Relaxed structures: In2NAs

A uniaxial stress strained In2NAs along [0001]. Positive strain is tensile. Indices refer to the conventional cell of the ordered crystal (R3m). The atoms and the rest of the lattice relaxed, so that the only stress is the imposed one.

In2NAs (R3m), -2% uniaxial strain along [0001], relaxed in r2SCAN (VASP):
{"group": "R3m", "cell": {"a": 3.922, "c": 38.404}, "sites": [["As", "3a", 0, 0, 0.755], ["As", "3a", 0, 0, 0.9922], ["In", "3a", 0, 0, 0.1878], ["In", "3a", 0, 0, 0.4514], ["In", "3a", 0, 0, 0.6881], ["In", "3a", 0, 0, 0.9241], ["N", "3a", 0, 0, 0.2438], ["N", "3a", 0, 0, 0.5074]]}

In2NAs (R3m), -2% uniaxial strain along [0001], relaxed in PBEsol (VASP):
{"group": "R3m", "cell": {"a": 3.895, "c": 38.492}, "sites": [["As", "3a", 0, 0, 0.7549], ["As", "3a", 0, 0, 0.9918], ["In", "3a", 0, 0, 0.1878], ["In", "3a", 0, 0, 0.452], ["In", "3a", 0, 0, 0.6884], ["In", "3a", 0, 0, 0.9237], ["N", "3a", 0, 0, 0.2437], ["N", "3a", 0, 0, 0.5076]]}

In2NAs (R3m), -1% uniaxial strain along [0001], relaxed in r2SCAN (VASP):
{"group": "R3m", "cell": {"a": 3.91, "c": 38.795}, "sites": [["As", "3a", 0, 0, 0.0079], ["As", "3a", 0, 0, 0.2451], ["In", "3a", 0, 0, 0.0757], ["In", "3a", 0, 0, 0.3116], ["In", "3a", 0, 0, 0.5484], ["In", "3a", 0, 0, 0.8121], ["N", "3a", 0, 0, 0.4928], ["N", "3a", 0, 0, 0.7564]]}

In2NAs (R3m), -1% uniaxial strain along [0001], relaxed in PBEsol (VASP):
{"group": "R3m", "cell": {"a": 3.883, "c": 38.885}, "sites": [["As", "3a", 0, 0, 0.0083], ["As", "3a", 0, 0, 0.2452], ["In", "3a", 0, 0, 0.0762], ["In", "3a", 0, 0, 0.3114], ["In", "3a", 0, 0, 0.5477], ["In", "3a", 0, 0, 0.812], ["N", "3a", 0, 0, 0.4926], ["N", "3a", 0, 0, 0.7565]]}

In2NAs (R3m), +1% uniaxial strain along [0001], relaxed in r2SCAN (VASP):
{"group": "R3m", "cell": {"a": 3.888, "c": 39.579}, "sites": [["As", "3a", 0, 0, 0.7547], ["As", "3a", 0, 0, 0.9919], ["In", "3a", 0, 0, 0.1882], ["In", "3a", 0, 0, 0.452], ["In", "3a", 0, 0, 0.6888], ["In", "3a", 0, 0, 0.9244], ["N", "3a", 0, 0, 0.2432], ["N", "3a", 0, 0, 0.5067]]}

In2NAs (R3m), +1% uniaxial strain along [0001], relaxed in PBEsol (VASP):
{"group": "R3m", "cell": {"a": 3.859, "c": 39.67}, "sites": [["As", "3a", 0, 0, 0.0085], ["As", "3a", 0, 0, 0.2455], ["In", "3a", 0, 0, 0.076], ["In", "3a", 0, 0, 0.3109], ["In", "3a", 0, 0, 0.5474], ["In", "3a", 0, 0, 0.8117], ["N", "3a", 0, 0, 0.4931], ["N", "3a", 0, 0, 0.7569]]}

In2NAs (R3m), +2% uniaxial strain along [0001], relaxed in r2SCAN (VASP):
{"group": "R3m", "cell": {"a": 3.877, "c": 39.971}, "sites": [["As", "3a", 0, 0, 0.7546], ["As", "3a", 0, 0, 0.9918], ["In", "3a", 0, 0, 0.1883], ["In", "3a", 0, 0, 0.4522], ["In", "3a", 0, 0, 0.689], ["In", "3a", 0, 0, 0.9245], ["N", "3a", 0, 0, 0.243], ["N", "3a", 0, 0, 0.5065]]}

In2NAs (R3m), +2% uniaxial strain along [0001], relaxed in PBEsol (VASP):
{"group": "R3m", "cell": {"a": 3.848, "c": 40.063}, "sites": [["As", "3a", 0, 0, 0.0086], ["As", "3a", 0, 0, 0.2455], ["In", "3a", 0, 0, 0.076], ["In", "3a", 0, 0, 0.3107], ["In", "3a", 0, 0, 0.5471], ["In", "3a", 0, 0, 0.8116], ["N", "3a", 0, 0, 0.4933], ["N", "3a", 0, 0, 0.7571]]}

In2NAs (R3m), +2% uniaxial strain along [0001], other dimensions held, relaxed in r2SCAN (VASP):
{"group": "R3m", "cell": {"a": 3.899, "c": 39.971}, "sites": [["As", "3a", 0, 0, 0.7547], ["As", "3a", 0, 0, 0.992], ["In", "3a", 0, 0, 0.1883], ["In", "3a", 0, 0, 0.4521], ["In", "3a", 0, 0, 0.6889], ["In", "3a", 0, 0, 0.9245], ["N", "3a", 0, 0, 0.243], ["N", "3a", 0, 0, 0.5065]]}

In2NAs (R3m), +2% uniaxial strain along [0001], other dimensions held, relaxed in PBEsol (VASP):
{"group": "R3m", "cell": {"a": 3.871, "c": 40.063}, "sites": [["As", "3a", 0, 0, 0.7546], ["As", "3a", 0, 0, 0.9916], ["In", "3a", 0, 0, 0.1884], ["In", "3a", 0, 0, 0.4527], ["In", "3a", 0, 0, 0.6892], ["In", "3a", 0, 0, 0.924], ["N", "3a", 0, 0, 0.2429], ["N", "3a", 0, 0, 0.5066]]}
